Relaxed structures: Y2O3

One point defect at a time was put into Y2O3: O vacancy; Li interstitial; H interstitial. The perfect cell has 30 atoms. Its lattice was held, and the atoms relaxed.

Y2O3 (R-3c), relaxed in r2SCAN:
{"group": "R-3c", "cell": {"a": 5.783, "c": 15.079}, "sites": [["O", "18e", 0, 0.2927, 0.25], ["Y", "12c", 0, 0, 0.1417]]}

A neutral O vacancy in Y2O3 (R-3c), 30-atom cell, relaxed in r2SCAN:
{"group": "C2", "cell": {"a": 10.017, "b": 5.783, "c": 15.079, "beta": 90.0}, "sites": [["O", "2a", 0, 0.6277, 0], ["O", "4c", 0.0187, 0.9816, 0.1667], ["O", "4c", 0.0258, 0.6851, 0.6679], ["O", "4c", 0.1445, 0.4748, 0.4993], ["O", "4c", 0.1468, 0.1892, 0.0002], ["O", "4c", 0.1644, 0.5435, 0.1668], ["O", "4c", 0.1695, 0.1253, 0.666], ["O", "4c", 0.1835, 0.191, 0.331], ["O", "4c", 0.1885, 0.4797, 0.833], ["Y", "4c", 0.0013, 0.3352, 0.8918], ["Y", "4c", 0.0023, 0.3334, 0.6103], ["Y", "4c", 0.1635, 0.8335, 0.2759], ["Y", "4c", 0.1661, 0.8353, 0.0589], ["Y", "4c", 0.1689, 0.8352, 0.7762], ["Y", "4c", 0.1726, 0.8223, 0.5599]]}

A neutral O vacancy in Y2O3 (R-3c), 30-atom cell, relaxed in LDA:
{"group": "C2", "cell": {"a": 9.891, "b": 5.71, "c": 14.775, "beta": 90.0}, "sites": [["O", "2a", 0, 0.6264, 0], ["O", "4c", 0.0196, 0.9813, 0.1671], ["O", "4c", 0.0269, 0.686, 0.6676], ["O", "4c", 0.1432, 0.4736, 0.4989], ["O", "4c", 0.1461, 0.19, 0.0002], ["O", "4c", 0.1642, 0.5453, 0.1671], ["O", "4c", 0.1697, 0.1236, 0.6655], ["O", "4c", 0.1842, 0.1919, 0.3313], ["O", "4c", 0.1892, 0.479, 0.8327], ["Y", "4c", 0.0013, 0.3355, 0.8911], ["Y", "4c", 0.0022, 0.3335, 0.6111], ["Y", "4c", 0.1634, 0.8336, 0.2769], ["Y", "4c", 0.1662, 0.8355, 0.0585], ["Y", "4c", 0.1689, 0.8356, 0.7766], ["Y", "4c", 0.173, 0.8213, 0.5591]]}

A neutral Li interstitial in Y2O3 (R-3c), 30-atom cell, spin-polarized, relaxed in r2SCAN:
31
Lattice="-5.7832 0 0 2.8916 -5.0084 0 0 0 15.0787" pbc="T T T"
Y -2.828 -1.634 0.331
O 0.724 -4.837 1.443
O -1.663 -3.185 1.392
O 1.057 -1.937 1.462
Y -2.865 -4.999 2.088
Y 0.026 -3.331 3.071
O -1.209 -4.985 3.816
O -3.707 -3.565 3.816
O -0.812 -1.429 3.794
Y -2.875 -1.659 4.55
Y -2.874 -4.998 5.39
O -2.005 -3.098 6.224
O -4.555 -1.696 6.222
O -2.062 -0.189 6.226
Y 0.014 -3.329 7.038
Y -2.872 -1.658 7.814
O -0.876 -4.808 8.719
O 1.746 -3.359 8.726
O -0.814 -1.824 8.711
Y -5.767 0 9.738
Y 0.04 -3.33 10.179
O 1.143 -4.923 11.328
O -1.941 -3.563 11.323
O 0.75 -1.526 11.313
Y -2.958 -1.675 12.12
Li -0.627 -3.476 12.638
Y -0.096 -0.045 13.106
O -1.214 -1.955 13.649
O -3.601 -0.047 13.72
O -3.86 -3.033 13.766
Y 0.087 -3.278 15.032

A neutral Li interstitial in Y2O3 (R-3c), 30-atom cell, spin-polarized, relaxed in LDA:
31
Lattice="-5.7104 0 0 2.8552 -4.9453 0 0 0 14.7755" pbc="T T T"
Y -2.788 -1.611 0.328
O 0.734 -4.767 1.416
O -1.637 -3.152 1.373
O 1.047 -1.904 1.447
Y -2.822 -4.933 2.069
Y 0.033 -3.287 3.026
O -1.197 -4.917 3.745
O -3.649 -3.53 3.743
O -0.79 -1.401 3.723
Y -2.835 -1.638 4.446
Y -2.834 -4.935 5.307
O -1.982 -3.046 6.092
O -4.484 -1.678 6.09
O -2.04 -0.195 6.096
Y 0.015 -3.287 6.882
Y -2.836 -1.638 7.661
O -0.873 -4.738 8.525
O 1.715 -3.323 8.537
O -0.796 -1.803 8.523
Y -5.699 0 9.527
Y 0.035 -3.292 9.976
O 1.129 -4.862 11.103
O -1.929 -3.529 11.095
O 0.726 -1.505 11.091
Y -2.926 -1.657 11.869
Li -0.647 -3.434 12.391
Y -0.101 -0.047 12.81
O -1.206 -1.924 13.376
O -3.793 -3.004 13.498
O -3.571 -0.052 13.452
Y 0.091 -3.233 14.73

A neutral H interstitial in Y2O3 (R-3c), 30-atom cell, spin-polarized, relaxed in r2SCAN:
31
Lattice="-5.7832 0 0 2.8916 -5.0084 0 0 0 15.0787" pbc="T T T"
Y -2.884 -1.706 0.434
O 0.858 -4.839 1.296
O -1.684 -3.379 1.298
O 0.852 -1.91 1.297
Y 0.01 -0.039 2.184
Y 0.011 -3.381 2.93
O 2.054 -3.588 3.809
O -0.83 -1.51 3.808
O -4.078 -0.04 3.806
Y -2.878 -1.714 4.686
Y 0.014 -0.046 5.447
O -2.035 -3.179 6.313
O -4.559 -1.712 6.309
O -2.033 -0.259 6.307
Y 0.019 -3.386 7.16
Y -2.871 -1.712 7.956
O -0.846 -4.83 8.82
O 1.696 -3.446 8.774
O -0.754 -1.887 8.768
Y 0.027 -0.05 9.717
H -2.55 -2.401 10.154
Y 0.05 -3.371 10.429
O 1.229 -5.001 11.373
O -1.968 -3.601 11.408
O 0.835 -1.503 11.369
Y -2.889 -1.672 12.255
Y -0.003 -0.035 13.011
O -3.728 -3.16 13.871
O -1.197 -1.695 13.881
O -3.733 -0.236 13.875
Y 0.008 -3.37 14.746

A neutral H interstitial in Y2O3 (R-3c), 30-atom cell, spin-polarized, relaxed in LDA:
31
Lattice="-5.7104 0 0 2.8552 -4.9453 0 0 0 14.7755" pbc="T T T"
Y -2.848 -1.686 0.43
O 0.843 -4.771 1.27
O -1.655 -3.336 1.273
O 0.836 -1.894 1.271
Y 0.009 -0.038 2.131
Y 0.01 -3.337 2.878
O 2.031 -3.548 3.733
O -0.817 -1.482 3.733
O -4.037 -0.038 3.731
Y -2.843 -1.69 4.584
Y 0.012 -0.043 5.345
O -2.016 -3.128 6.186
O -4.498 -1.687 6.185
O -2.012 -0.259 6.182
Y 0.015 -3.341 7.006
Y -2.84 -1.686 7.805
O -0.834 -4.756 8.64
O 1.667 -3.398 8.602
O -0.747 -1.87 8.598
Y 0.027 -0.046 9.52
H -2.491 -2.377 9.925
Y 0.047 -3.33 10.231
O 1.223 -4.938 11.146
O 0.82 -1.48 11.142
O -1.945 -3.571 11.186
Y -2.85 -1.658 11.993
Y 0 -0.038 12.763
O -3.677 -3.116 13.591
O -1.19 -1.679 13.599
O -3.679 -0.244 13.595
Y 0.008 -3.33 14.439
